Relaxed structures: V3Mo8

Films of V3Mo8 with (100) faces were cut to different thicknesses. Each has the bulk's composition, and bare surfaces. Indices refer to the conventional cell of the ordered crystal (C2/m). On the cubic axes of the simpler crystal in which V and Mo aren't told apart, (100) is of the type {320}. The in-plane lattice was held at the bulk's, and all atoms relaxed.

V3Mo8 (C2/m), relaxed in r2SCAN+SOC:
{"group": "C2/m", "cell": {"a": 9.815, "b": 3.104, "c": 11.175, "beta": 105.2}, "sites": [["Mo", "4i", 0.0457, 0.5, 0.8179], ["Mo", "4i", 0.1354, 0.5, 0.4555], ["Mo", "4i", 0.1816, 0, 0.2734], ["Mo", "4i", 0.2269, 0.5, 0.0911], ["V", "2a", 0, 0, 0], ["V", "4i", 0.0902, 0, 0.6352]]}

The (100) surface of V3Mo8 (C2/m), 4.7 Å film, relaxed in r2SCAN:
11
Lattice="3.104 0 0 0 11.1743 0 0 0 17.2671" pbc="T T F"
Mo 0 9.429 6.618
Mo 1.552 7.505 6.951
Mo 0 5.353 7.538
V 1.552 2.985 7.965
Mo 0 0.73 8.15
V 1.552 9.893 8.634
Mo 0 7.882 9.117
V 1.552 5.627 9.302
Mo 0 3.259 9.729
Mo 1.552 1.107 10.317
Mo 0 10.357 10.649

The (100) surface of V3Mo8 (C2/m), 4.7 Å film, relaxed in PBEsol:
11
Lattice="3.0818 0 0 0 11.1057 0 0 0 17.2671" pbc="T T F"
Mo 0 9.375 6.642
Mo 1.541 7.444 6.976
Mo 0 5.311 7.545
V 1.541 2.975 7.952
Mo 0 0.735 8.149
V 1.541 9.832 8.634
Mo 0 7.824 9.118
V 1.541 5.584 9.315
Mo 0 3.248 9.722
Mo 1.541 1.115 10.292
Mo 0 10.289 10.625

The (100) surface of V3Mo8 (C2/m), 4.7 Å film, relaxed in r2SCAN+SOC:
11
Lattice="3.1046 0 0 0 11.1765 0 0 0 17.2671" pbc="T T F"
Mo 0 9.43 6.618
Mo 1.552 7.504 6.952
Mo 0 5.352 7.537
V 1.552 2.986 7.963
Mo 0 0.732 8.15
V 1.552 9.895 8.634
Mo 0 7.882 9.117
V 1.552 5.628 9.304
Mo 0 3.262 9.73
Mo 1.552 1.109 10.315
Mo 0 10.36 10.649

The (100) surface of V3Mo8 (C2/m), 9.4 Å film, relaxed in r2SCAN:
22
Lattice="3.104 0 0 0 11.1743 0 0 0 21.9732" pbc="T T F"
Mo 0 9.492 6.767
Mo 1.552 7.297 7.03
Mo 0 5.18 7.38
V 1.552 3.1 7.853
Mo 0 0.937 8.131
V 1.552 9.896 8.612
Mo 0 7.697 9.094
V 1.552 5.583 9.514
Mo 0 3.483 9.896
Mo 1.552 1.303 10.274
Mo 0 10.327 10.753
Mo 1.552 8.178 11.22
Mo 0 6.028 11.699
Mo 1.552 3.848 12.078
V 0 1.747 12.46
Mo 1.552 10.808 12.88
V 0 8.609 13.361
Mo 1.552 6.394 13.843
V 0 4.231 14.121
Mo 1.552 2.151 14.593
Mo 0 0.034 14.943
Mo 1.552 9.013 15.206

The (100) surface of V3Mo8 (C2/m), 9.4 Å film, relaxed in PBEsol:
22
Lattice="3.0818 0 0 0 11.1057 0 0 0 21.9732" pbc="T T F"
Mo 0 9.422 6.786
Mo 1.541 7.264 7.05
Mo 0 5.15 7.414
V 1.541 3.077 7.877
Mo 0 0.921 8.155
V 1.541 9.839 8.635
Mo 0 7.658 9.108
V 1.541 5.553 9.52
Mo 0 3.459 9.903
Mo 1.541 1.296 10.288
Mo 0 10.264 10.75
Mo 1.541 8.127 11.224
Mo 0 5.989 11.686
Mo 1.541 3.827 12.071
V 0 1.733 12.453
Mo 1.541 10.733 12.865
V 0 8.553 13.338
Mo 1.541 6.365 13.818
V 0 4.209 14.097
Mo 1.541 2.136 14.56
Mo 0 0.022 14.923
Mo 1.541 8.97 15.188

The (100) surface of V3Mo8 (C2/m), 9.4 Å film, relaxed in r2SCAN+SOC:
22
Lattice="3.1046 0 0 0 11.1765 0 0 0 21.9732" pbc="T T F"
Mo 0 9.491 6.763
Mo 1.552 7.301 7.028
Mo 0 5.18 7.382
V 1.552 3.104 7.851
Mo 0 0.935 8.131
V 1.552 9.898 8.614
Mo 0 7.7 9.095
V 1.552 5.585 9.515
Mo 0 3.484 9.896
Mo 1.552 1.304 10.274
Mo 0 10.33 10.751
Mo 1.552 8.179 11.222
Mo 0 6.028 11.699
Mo 1.552 3.849 12.078
V 0 1.747 12.459
Mo 1.552 10.809 12.878
V 0 8.61 13.36
Mo 1.552 6.397 13.842
V 0 4.228 14.122
Mo 1.552 2.152 14.591
Mo 0 0.031 14.945
Mo 1.552 9.018 15.21

The (100) surface of V3Mo8 (C2/m), 14.1 Å film, relaxed in r2SCAN:
33
Lattice="3.104 0 0 0 11.1743 0 0 0 26.6793" pbc="T T F"
Mo 0 9.419 6.705
Mo 1.552 7.329 6.992
Mo 0 5.165 7.377
V 1.552 3.09 7.827
Mo 0 0.943 8.134
V 1.552 9.901 8.593
Mo 0 7.708 9.08
V 1.552 5.581 9.476
Mo 0 3.475 9.893
Mo 1.552 1.308 10.273
Mo 0 10.334 10.747
Mo 1.552 8.178 11.212
Mo 0 6.017 11.648
Mo 1.552 3.862 12.066
V 0 1.749 12.474
Mo 1.552 10.778 12.892
V 0 8.612 13.34
Mo 1.552 6.446 13.788
V 0 4.301 14.206
Mo 1.552 2.188 14.614
Mo 0 0.032 15.031
Mo 1.552 9.046 15.467
Mo 0 6.89 15.932
Mo 1.552 4.742 16.406
Mo 0 2.574 16.786
V 1.552 0.468 17.204
Mo 0 9.516 17.599
V 1.552 7.323 18.086
Mo 0 5.107 18.545
V 1.552 2.959 18.852
Mo 0 0.885 19.302
Mo 1.552 9.895 19.687
Mo 0 7.805 19.974

The (100) surface of V3Mo8 (C2/m), 14.1 Å film, relaxed in PBEsol:
33
Lattice="3.0818 0 0 0 11.1057 0 0 0 26.6793" pbc="T T F"
Mo 0 9.391 6.757
Mo 1.541 7.296 7.034
Mo 0 5.144 7.421
V 1.541 3.075 7.865
Mo 0 0.919 8.171
V 1.541 9.845 8.641
Mo 0 7.67 9.109
V 1.541 5.552 9.497
Mo 0 3.453 9.909
Mo 1.541 1.301 10.3
Mo 0 10.271 10.768
Mo 1.541 8.129 11.232
Mo 0 5.978 11.651
Mo 1.541 3.836 12.073
V 0 1.737 12.478
Mo 1.541 10.714 12.899
V 0 8.559 13.34
Mo 1.541 6.404 13.781
V 0 4.276 14.201
Mo 1.541 2.177 14.606
Mo 0 0.034 15.028
Mo 1.541 8.989 15.447
Mo 0 6.847 15.911
Mo 1.541 4.711 16.379
Mo 0 2.559 16.771
V 1.541 0.461 17.182
Mo 0 9.448 17.57
V 1.541 7.273 18.038
Mo 0 5.093 18.508
V 1.541 2.937 18.814
Mo 0 0.868 19.258
Mo 1.541 9.822 19.645
Mo 0 7.727 19.922

The (100) surface of V3Mo8 (C2/m), 14.1 Å film, relaxed in r2SCAN+SOC:
33
Lattice="3.1046 0 0 0 11.1765 0 0 0 26.6793" pbc="T T F"
Mo 0 9.429 6.708
Mo 1.552 7.332 6.991
Mo 0 5.17 7.378
V 1.552 3.093 7.828
Mo 0 0.938 8.134
V 1.552 9.903 8.596
Mo 0 7.712 9.079
V 1.552 5.585 9.475
Mo 0 3.476 9.891
Mo 1.552 1.308 10.274
Mo 0 10.336 10.748
Mo 1.552 8.18 11.213
Mo 0 6.018 11.647
Mo 1.552 3.862 12.065
V 0 1.749 12.473
Mo 1.552 10.78 12.892
V 0 8.614 13.34
Mo 1.552 6.447 13.787
V 0 4.301 14.206
Mo 1.552 2.189 14.614
Mo 0 0.033 15.032
Mo 1.552 9.047 15.466
Mo 0 6.891 15.931
Mo 1.552 4.743 16.405
Mo 0 2.575 16.788
V 1.552 0.466 17.204
Mo 0 9.515 17.6
V 1.552 7.324 18.084
Mo 0 5.113 18.545
V 1.552 2.958 18.851
Mo 0 0.881 19.301
Mo 1.552 9.895 19.689
Mo 0 7.798 19.971
